Relaxed structures: Sr2CN2ClBr

In Sr2CN2ClBr, every N atom was replaced by P or As. Each began in the structure of Sr2CN2ClBr, and the atoms and the lattice relaxed within its symmetry.

Sr2CN2ClBr (Cm), relaxed in LDA (VASP):
{"group": "Cm", "cell": {"a": 9.703, "b": 4.2, "c": 7.165, "beta": 98.04}, "sites": [["Br", "2a", 0.3079, 0, 0.1304], ["C", "2a", 0.1812, 0.5, 0.7797], ["Cl", "2a", 0.0517, 0, 0.4336], ["N", "2a", 0.0657, 0.5, 0.832], ["N", "2a", 0.297, 0.5, 0.7284], ["Sr", "2a", 0.364, 0, 0.5577], ["Sr", "2a", 0.4999, 0.5, 0.005]]}

Sr2CN2ClBr (Cm), relaxed in OFR2 (VASP):
{"group": "Cm", "cell": {"a": 9.763, "b": 4.267, "c": 7.31, "beta": 97.72}, "sites": [["Br", "2a", 0.3089, 0, 0.1324], ["C", "2a", 0.1812, 0.5, 0.7796], ["Cl", "2a", 0.0508, 0, 0.4329], ["N", "2a", 0.065, 0.5, 0.8322], ["N", "2a", 0.2976, 0.5, 0.728], ["Sr", "2a", 0.3641, 0, 0.5577], ["Sr", "2a", 0.4998, 0.5, 0.0038]]}

Sr2CN2ClBr (Cm), relaxed in optB88-vdW (CP2K):
{"group": "Cm", "cell": {"a": 9.861, "b": 4.303, "c": 7.423, "beta": 97.51}, "sites": [["Br", "2a", 0.309, 0, 0.1337], ["C", "2a", 0.1811, 0.5, 0.7795], ["Cl", "2a", 0.0507, 0, 0.4325], ["N", "2a", 0.0658, 0.5, 0.8306], ["N", "2a", 0.2969, 0.5, 0.7295], ["Sr", "2a", 0.364, 0, 0.5584], ["Sr", "2a", 0.5, 0.5, 0.0024]]}

Sr2CP2ClBr (Cm), relaxed in PBEsol (our DFT code):
{"group": "Cm", "cell": {"a": 8.769, "b": 5.174, "c": 8.709, "beta": 105.73}, "sites": [["Br", "2a", 0.1837, 0.5, 0.8459], ["C", "2a", 0.3183, 0, 0.2195], ["Cl", "2a", 0.4551, 0.5, 0.5926], ["P", "2a", 0.1982, 0, 0.3353], ["P", "2a", 0.4388, 0, 0.1041], ["Sr", "2a", 0.0511, 0, 0.9566], ["Sr", "2a", 0.0872, 0.5, 0.4794]]}

Sr2CP2ClBr (Cm), relaxed in r2SCAN (our DFT code):
{"group": "Cm", "cell": {"a": 8.881, "b": 5.269, "c": 8.803, "beta": 105.31}, "sites": [["Br", "2a", 0.1816, 0.5, 0.8441], ["C", "2a", 0.3183, 0, 0.2198], ["Cl", "2a", 0.4567, 0.5, 0.5939], ["P", "2a", 0.2034, 0, 0.3379], ["P", "2a", 0.434, 0, 0.1024], ["Sr", "2a", 0.0491, 0, 0.9565], ["Sr", "2a", 0.0894, 0.5, 0.4788]]}

Sr2CP2ClBr (Cm), relaxed in LDA (VASP):
{"group": "Cm", "cell": {"a": 8.675, "b": 5.085, "c": 8.625, "beta": 105.85}, "sites": [["Br", "2a", 0.1849, 0.5, 0.8458], ["C", "2a", 0.3183, 0, 0.2194], ["Cl", "2a", 0.4542, 0.5, 0.5924], ["P", "2a", 0.1972, 0, 0.3353], ["P", "2a", 0.44, 0, 0.1043], ["Sr", "2a", 0.0515, 0, 0.9556], ["Sr", "2a", 0.0865, 0.5, 0.4806]]}

Sr2CAs2ClBr (Cm), relaxed in PBEsol (our DFT code):
{"group": "Cm", "cell": {"a": 8.843, "b": 5.292, "c": 8.889, "beta": 106.98}, "sites": [["As", "2a", 0.1888, 0, 0.3367], ["As", "2a", 0.4481, 0, 0.1027], ["Br", "2a", 0.185, 0.5, 0.8453], ["C", "2a", 0.3179, 0, 0.219], ["Cl", "2a", 0.4547, 0.5, 0.5955], ["Sr", "2a", 0.0556, 0, 0.9489], ["Sr", "2a", 0.0824, 0.5, 0.4853]]}

Sr2CAs2ClBr (Cm), relaxed in r2SCAN (our DFT code):
{"group": "Cm", "cell": {"a": 8.952, "b": 5.409, "c": 8.956, "beta": 106.45}, "sites": [["As", "2a", 0.1963, 0, 0.3423], ["As", "2a", 0.441, 0, 0.0984], ["Br", "2a", 0.1815, 0.5, 0.843], ["C", "2a", 0.3179, 0, 0.2195], ["Cl", "2a", 0.4568, 0.5, 0.5971], ["Sr", "2a", 0.0521, 0, 0.9492], ["Sr", "2a", 0.087, 0.5, 0.4839]]}

Sr2CAs2ClBr (Cm), relaxed in LDA (VASP):
{"group": "Cm", "cell": {"a": 8.754, "b": 5.192, "c": 8.812, "beta": 107.12}, "sites": [["As", "2a", 0.1868, 0, 0.3365], ["As", "2a", 0.4504, 0, 0.1031], ["Br", "2a", 0.1866, 0.5, 0.8453], ["C", "2a", 0.3178, 0, 0.2189], ["Cl", "2a", 0.4535, 0.5, 0.5949], ["Sr", "2a", 0.0563, 0, 0.948], ["Sr", "2a", 0.0811, 0.5, 0.4866]]}

Sr2CAs2ClBr (Cm), relaxed in OFR2 (VASP):
{"group": "Cm", "cell": {"a": 8.838, "b": 5.339, "c": 8.873, "beta": 106.66}, "sites": [["As", "2a", 0.1921, 0, 0.3425], ["As", "2a", 0.4453, 0, 0.0981], ["Br", "2a", 0.1826, 0.5, 0.8438], ["C", "2a", 0.3178, 0, 0.2193], ["Cl", "2a", 0.4559, 0.5, 0.5964], ["Sr", "2a", 0.053, 0, 0.9483], ["Sr", "2a", 0.0858, 0.5, 0.485]]}

Sr2CAs2ClBr (Cm), relaxed in optB88-vdW (CP2K):
{"group": "Cm", "cell": {"a": 8.895, "b": 5.461, "c": 8.958, "beta": 106.45}, "sites": [["As", "2a", 0.1947, 0, 0.3455], ["As", "2a", 0.4424, 0, 0.096], ["Br", "2a", 0.1789, 0.5, 0.8424], ["C", "2a", 0.3177, 0, 0.2199], ["Cl", "2a", 0.4583, 0.5, 0.597], ["Sr", "2a", 0.0507, 0, 0.9498], ["Sr", "2a", 0.0898, 0.5, 0.483]]}
